Relaxed structures: In4Ga2Se5S

Sheets with different numbers of layers were taken from layered In4Ga2Se5S, stacked as in the bulk. Each sheet stands free in vacuum, and its atoms and in-plane lattice relaxed.

In4Ga2Se5S (Cm), relaxed in PBE+D3(BJ) (GPAW):
{"group": "Cm", "cell": {"a": 16.503, "b": 3.903, "c": 12.141, "beta": 124.08}, "sites": [["Ga", "2a", 0.3201, 0.5, 0.3], ["Ga", "2a", 0.4788, 0, 0.6207], ["In", "2a", 0.0004, 0, 0.0011], ["In", "2a", 0.1504, 0, 0.9627], ["In", "2a", 0.1757, 0.5, 0.3324], ["In", "2a", 0.34, 0, 0.6649], ["S", "2a", 0.4252, 0, 0.393], ["Se", "2a", 0.0947, 0, 0.7079], ["Se", "2a", 0.1559, 0, 0.4608], ["Se", "2a", 0.282, 0.5, 0.0699], ["Se", "2a", 0.3188, 0.5, 0.7931], ["Se", "2a", 0.4889, 0, 0.1359]]}

A sheet of In4Ga2Se5S (Cm), 1 layer, relaxed in PBE+D3(BJ) (GPAW):
12
Lattice="10.3193 -0.0028 0 -0.7355 3.8288 0 0 0 18.327" pbc="T T F"
Se 2.238 0.43 6.525
Se 8.8 1.69 6.465
Se 5.154 2.975 6.576
In 9.568 3.823 7.788
In 6.64 1.275 7.924
In 2.936 2.549 7.929
Ga 6.592 1.266 10.55
Ga 3.011 2.563 10.551
In 9.553 3.82 10.563
S 5.156 2.975 11.505
Se 2.35 0.451 11.746
Se 8.679 1.667 11.862

A sheet of In4Ga2Se5S (Cm), 2 layers, relaxed in PBE+D3(BJ) (GPAW):
24
Lattice="10.3287 -0.002 0 -0.7359 3.8308 0 0 0 26.4936" pbc="T T F"
Se 8.798 1.69 6.447
Se 2.248 0.432 6.508
Se 5.159 2.977 6.565
In 9.58 3.826 7.755
In 6.64 1.276 7.916
In 2.941 2.551 7.917
Ga 6.588 1.266 10.544
Ga 3.018 2.566 10.539
In 9.571 3.825 10.525
S 5.158 2.977 11.507
Se 2.347 0.451 11.72
Se 8.698 1.671 11.813
Se 0.711 2.123 14.706
Se 7.279 3.384 14.68
Se 4.387 0.843 14.753
In 8.792 1.689 15.986
In 2.163 0.416 16.094
In 5.114 2.968 16.118
Ga 2.23 0.428 18.721
Ga 5.068 2.96 18.742
In 8.776 1.686 18.756
S 4.368 0.839 19.693
Se 0.836 2.147 19.918
Se 7.161 3.362 20.048
